Relaxed structures: MgHg2Zn2S5

In MgHg2Zn2S5, every Mg atom was replaced by Be, Ca or Cd. Each began in the structure of MgHg2Zn2S5, and the atoms and the lattice relaxed within its symmetry.

MgHg2Zn2S5 (R3m), relaxed in PBEsol (our DFT code):
{"group": "R3m", "cell": {"a": 3.964, "c": 49.001}, "sites": [["Hg", "3a", 0, 0, 0.2686], ["Hg", "3a", 0, 0, 0.735], ["Mg", "3a", 0, 0, 0.8643], ["S", "3a", 0, 0, 0.0473], ["S", "3a", 0, 0, 0.3199], ["S", "3a", 0, 0, 0.5143], ["S", "3a", 0, 0, 0.7862], ["S", "3a", 0, 0, 0.914], ["Zn", "3a", 0, 0, 0.0002], ["Zn", "3a", 0, 0, 0.467]]}

MgHg2Zn2S5 (R3m), relaxed in vdW-DF (SIESTA):
{"group": "R3m", "cell": {"a": 4.116, "c": 50.721}, "sites": [["Hg", "3a", 0, 0, 0.2675], ["Hg", "3a", 0, 0, 0.735], ["Mg", "3a", 0, 0, 0.8641], ["S", "3a", 0, 0, 0.0475], ["S", "3a", 0, 0, 0.3192], ["S", "3a", 0, 0, 0.5154], ["S", "3a", 0, 0, 0.7867], ["S", "3a", 0, 0, 0.9131], ["Zn", "3a", 0, 0, 0.0002], ["Zn", "3a", 0, 0, 0.4679]]}

BeHg2Zn2S5 (R3m), relaxed in PBEsol (our DFT code):
{"group": "R3m", "cell": {"a": 3.833, "c": 48.16}, "sites": [["Be", "3a", 0, 0, 0.135], ["Hg", "3a", 0, 0, 0.2626], ["Hg", "3a", 0, 0, 0.735], ["S", "3a", 0, 0, 0.0924], ["S", "3a", 0, 0, 0.2112], ["S", "3a", 0, 0, 0.4803], ["S", "3a", 0, 0, 0.6836], ["S", "3a", 0, 0, 0.9537], ["Zn", "3a", 0, 0, 0.0012], ["Zn", "3a", 0, 0, 0.5284]]}

CaHg2Zn2S5 (R3m), unstable to distortion according to a learned potential, relaxed in PBEsol (our DFT code):
{"group": "R3m", "cell": {"a": 4.02, "c": 50.507}, "sites": [["Ca", "3a", 0, 0, 0.1347], ["Hg", "3a", 0, 0, 0.2665], ["Hg", "3a", 0, 0, 0.7275], ["S", "3a", 0, 0, 0.0811], ["S", "3a", 0, 0, 0.2167], ["S", "3a", 0, 0, 0.4913], ["S", "3a", 0, 0, 0.6777], ["S", "3a", 0, 0, 0.9526], ["Zn", "3a", 0, 0, 0.5369], ["Zn", "3a", 0, 0, 0.9983]]}

CdHg2Zn2S5 (R3m), relaxed in PBEsol (our DFT code):
{"group": "R3m", "cell": {"a": 3.982, "c": 49.49}, "sites": [["Cd", "3a", 0, 0, 0.8651], ["Hg", "3a", 0, 0, 0.2698], ["Hg", "3a", 0, 0, 0.7345], ["S", "3a", 0, 0, 0.0473], ["S", "3a", 0, 0, 0.3206], ["S", "3a", 0, 0, 0.5124], ["S", "3a", 0, 0, 0.7853], ["S", "3a", 0, 0, 0.9156], ["Zn", "3a", 0, 0, 0.0007], ["Zn", "3a", 0, 0, 0.4656]]}

CdHg2Zn2S5 (R3m), relaxed in vdW-DF (SIESTA):
{"group": "R3m", "cell": {"a": 4.151, "c": 51.331}, "sites": [["Cd", "3a", 0, 0, 0.1351], ["Hg", "3a", 0, 0, 0.2657], ["Hg", "3a", 0, 0, 0.7308], ["S", "3a", 0, 0, 0.0845], ["S", "3a", 0, 0, 0.2147], ["S", "3a", 0, 0, 0.4872], ["S", "3a", 0, 0, 0.6797], ["S", "3a", 0, 0, 0.9524], ["Zn", "3a", 0, 0, 0.5341], ["Zn", "3a", 0, 0, 0.9992]]}

CdHg2Zn2S5 (R3m), held on the lattice of MgHg2Zn2S5, relaxed in r2SCAN (our DFT code):
{"group": "R3m", "cell": {"a": 3.985, "c": 49.416}, "sites": [["Cd", "3a", 0, 0, 0.135], ["Hg", "3a", 0, 0, 0.2654], ["Hg", "3a", 0, 0, 0.73], ["S", "3a", 0, 0, 0.0845], ["S", "3a", 0, 0, 0.2146], ["S", "3a", 0, 0, 0.4878], ["S", "3a", 0, 0, 0.6792], ["S", "3a", 0, 0, 0.9529], ["Zn", "3a", 0, 0, 0.5345], ["Zn", "3a", 0, 0, 0.9994]]}

CdHg2Zn2S5 (R3m), held on the lattice of MgHg2Zn2S5, relaxed in PBEsol (our DFT code):
{"group": "R3m", "cell": {"a": 3.964, "c": 49.0}, "sites": [["Cd", "3a", 0, 0, 0.865], ["Hg", "3a", 0, 0, 0.2698], ["Hg", "3a", 0, 0, 0.7345], ["S", "3a", 0, 0, 0.0473], ["S", "3a", 0, 0, 0.3207], ["S", "3a", 0, 0, 0.5124], ["S", "3a", 0, 0, 0.7854], ["S", "3a", 0, 0, 0.9156], ["Zn", "3a", 0, 0, 0.0005], ["Zn", "3a", 0, 0, 0.4654]]}
